Relaxed structures: K5Cl3Br2

One point defect at a time was put into K5Cl3Br2: Br-on-Cl antisite (site 2 of 2); Br vacancy; K interstitial. The perfect cell has 30 atoms. Its lattice was held, and the atoms relaxed.

K5Cl3Br2 (C2/m), relaxed in PBE (VASP):
{"group": "C2/m", "cell": {"a": 15.264, "b": 4.605, "c": 11.295, "beta": 119.52}, "sites": [["Br", "4i", 0.1015, 0.5, 0.3975], ["Cl", "2a", 0, 0, 0], ["Cl", "4i", 0.1983, 0, 0.804], ["K", "2c", 0, 0, 0.5], ["K", "4i", 0.1021, 0.5, 0.9059], ["K", "4i", 0.202, 0, 0.2887]]}

A neutral Br-on-Cl antisite (site 2 of 2) in K5Cl3Br2 (C2/m), 30-atom cell, relaxed in PBE (VASP):
30
Lattice="7.6318 -6.9079 -0.006 7.6318 6.9079 -0.006 -5.5581 0 9.8332" pbc="T T T"
K 5.558 -4.605 0.934
K 5.592 -0.049 0.891
K 5.592 4.655 0.891
Cl 3.516 -2.312 1.924
Cl 11.148 0.009 1.918
Br 3.53 2.303 1.936
K 9.1 2.303 2.814
K 9.07 -2.254 2.859
K 1.439 -0.048 2.865
Br 6.964 -4.605 3.911
Br 6.957 0.014 3.909
Br 6.957 4.592 3.909
K 4.844 -2.297 4.902
K 12.476 -0.005 4.896
K 4.87 2.303 4.997
Br 2.718 -4.605 5.888
Br 2.729 -0.007 5.938
Br 2.729 4.612 5.938
K 0.595 -2.304 6.987
K 8.227 0.002 6.981
K 0.593 2.303 6.993
Cl 6.191 -2.294 7.88
Cl -1.44 -0.008 7.886
Cl 6.205 2.303 7.923
K 4.136 -4.605 8.832
K 4.166 -0.007 8.906
K 4.166 4.612 8.906
Cl 2.082 -6.898 9.819
Cl 2.082 -2.312 9.819
Cl 2.088 2.303 9.815

A neutral Br vacancy in K5Cl3Br2 (C2/m), 30-atom cell, spin-polarized, relaxed in PBE (VASP):
29
Lattice="7.6318 -6.9079 -0.006 7.6318 6.9079 -0.006 -5.5581 0 9.8332" pbc="T T T"
Cl 7.631 -2.301 0.001
Cl 7.631 2.301 0.001
K 5.548 -4.605 0.921
K 5.554 0 0.936
K 5.548 4.605 0.921
Cl 3.516 -2.302 1.925
Cl 11.141 0 1.922
Cl 3.516 2.302 1.925
K 9.107 -2.297 2.832
K 1.479 0 2.835
K 9.107 2.297 2.832
Br 6.972 -4.596 3.902
Br 6.972 4.596 3.902
K 4.865 -2.284 4.903
K -2.777 0 4.918
K 4.865 2.284 4.903
Br 2.731 -4.606 5.912
Br 2.732 0 5.918
Br 2.731 4.606 5.912
K 0.594 -2.303 6.993
K 8.223 0 6.983
K 0.594 2.303 6.993
Cl 6.191 -2.302 7.895
Cl -1.441 0 7.908
Cl 6.191 2.302 7.895
K 4.156 -4.606 8.898
K 4.156 0 8.899
K 4.156 4.606 8.898
Cl 9.703 0 9.818

A neutral K interstitial in K5Cl3Br2 (C2/m), 30-atom cell, relaxed in PBE (VASP):
31
Lattice="7.6318 -6.9079 -0.006 7.6318 6.9079 -0.006 -5.5581 0 9.8332" pbc="T T T"
Cl 7.552 -6.809 0.044
Cl 7.552 -2.401 0.044
Cl 7.629 2.303 0.018
K 5.571 -0.048 0.86
K 5.571 4.654 0.86
K 5.523 -4.605 1.096
Cl 3.438 2.303 1.68
Cl 3.535 -2.229 2.027
Cl 11.167 -0.073 2.021
K 9.073 -2.371 2.84
K 1.441 0.068 2.846
K 9.171 2.303 2.845
Br 7.029 -0.04 3.819
Br 7.029 4.645 3.819
Br 6.944 -4.605 3.95
K 4.955 2.303 4.253
K 4.859 -2.268 4.919
K 4.859 6.873 4.919
Br 2.751 -4.605 5.869
Br 2.661 -0.052 5.876
Br 2.661 4.657 5.876
K 0.573 -2.332 6.959
K 8.205 0.03 6.953
K 0.31 2.303 6.972
K 3.757 2.303 7.421
Cl 6.149 -2.314 7.886
Cl -1.483 0.012 7.892
Cl 6.492 2.303 8.134
K 4.036 -4.605 8.806
K 4.175 -0.441 9.207
K 4.175 5.046 9.207
